Relaxed structures: LaPt2Au

In LaPt2Au, a fraction x of the Au atoms was replaced by Cu. Every composition used one cell of 12 atoms with 3 of these sites, and the atoms and the lattice relaxed.

LaPt2Au (C2/m), relaxed in PBEsol:
{"group": "C2/m", "cell": {"a": 6.061, "b": 6.058, "c": 4.112, "beta": 91.23}, "sites": [["Au", "2b", 0, 0.5, 0], ["La", "2a", 0, 0, 0], ["Pt", "4f", 0.25, 0.25, 0.5]]}

LaPt2Au (C2/m), relaxed in r2SCAN:
{"group": "C2/m", "cell": {"a": 6.138, "b": 6.134, "c": 4.16, "beta": 92.1}, "sites": [["Au", "2b", 0, 0.5, 0], ["La", "2a", 0, 0, 0], ["Pt", "4f", 0.25, 0.25, 0.5]]}

LaPt2Au (C2/m), relaxed in HSE06:
{"group": "C2/m", "cell": {"a": 6.126, "b": 6.122, "c": 4.142, "beta": 91.87}, "sites": [["Au", "2b", 0, 0.5, 0], ["La", "2a", 0, 0, 0], ["Pt", "4f", 0.25, 0.25, 0.5]]}

La3Pt6CuAu2 (C2/m), relaxed in r2SCAN:
{"group": "C2/m", "cell": {"a": 10.177, "b": 6.1, "c": 7.429, "beta": 91.89}, "sites": [["Au", "4i", 0.1647, 0.5, 0.1639], ["Cu", "2c", 0, 0, 0.5], ["La", "2d", 0, 0.5, 0.5], ["La", "4i", 0.1653, 0, 0.1691], ["Pt", "4f", 0.25, 0.25, 0.5], ["Pt", "8j", 0.0838, 0.2451, 0.8263]]}

La3Pt6CuAu2 (C2/m), relaxed in HSE06:
{"group": "C2/m", "cell": {"a": 10.145, "b": 6.086, "c": 7.431, "beta": 91.79}, "sites": [["Au", "4i", 0.1666, 0.5, 0.1661], ["Cu", "2c", 0, 0, 0.5], ["La", "2d", 0, 0.5, 0.5], ["La", "4i", 0.165, 0, 0.1687], ["Pt", "4f", 0.25, 0.25, 0.5], ["Pt", "8j", 0.0835, 0.2477, 0.8284]]}

La3Pt6Cu2Au (C2/m), unstable to distortion according to a learned potential, relaxed in r2SCAN:
{"group": "C2/m", "cell": {"a": 10.193, "b": 6.054, "c": 7.333, "beta": 91.83}, "sites": [["Au", "2c", 0, 0, 0.5], ["Cu", "4i", 0.1583, 0.5, 0.1578], ["La", "2d", 0, 0.5, 0.5], ["La", "4i", 0.1683, 0, 0.1644], ["Pt", "4f", 0.25, 0.25, 0.5], ["Pt", "8j", 0.0839, 0.252, 0.8374]]}

La3Pt6Cu2Au (C2/m), unstable to distortion according to a learned potential, relaxed in HSE06:
{"group": "C2/m", "cell": {"a": 10.167, "b": 6.045, "c": 7.339, "beta": 91.7}, "sites": [["Au", "2c", 0, 0, 0.5], ["Cu", "4i", 0.1584, 0.5, 0.1581], ["La", "2d", 0, 0.5, 0.5], ["La", "4i", 0.1686, 0, 0.1645], ["Pt", "4f", 0.25, 0.25, 0.5], ["Pt", "8j", 0.0836, 0.2509, 0.8365]]}

LaPt2Cu (Cmmm), relaxed in PBEsol:
{"group": "Cmmm", "cell": {"a": 5.907, "b": 5.91, "c": 4.075}, "sites": [["Cu", "2b", 0, 0.5, 0], ["La", "2a", 0, 0, 0], ["Pt", "4f", 0.25, 0.25, 0.5]]}

LaPt2Cu (Cmmm), relaxed in r2SCAN:
{"group": "Cmmm", "cell": {"a": 5.993, "b": 5.998, "c": 4.097}, "sites": [["Cu", "2b", 0, 0.5, 0], ["La", "2a", 0, 0, 0], ["Pt", "4f", 0.25, 0.25, 0.5]]}

LaPt2Cu (started in Cmmm), relaxed in HSE06:
{"group": "C2/m", "cell": {"a": 5.988, "b": 5.996, "c": 4.101, "beta": 90.01}, "sites": [["Cu", "2b", 0, 0.5, 0], ["La", "2a", 0, 0, 0], ["Pt", "4f", 0.25, 0.25, 0.5]]}
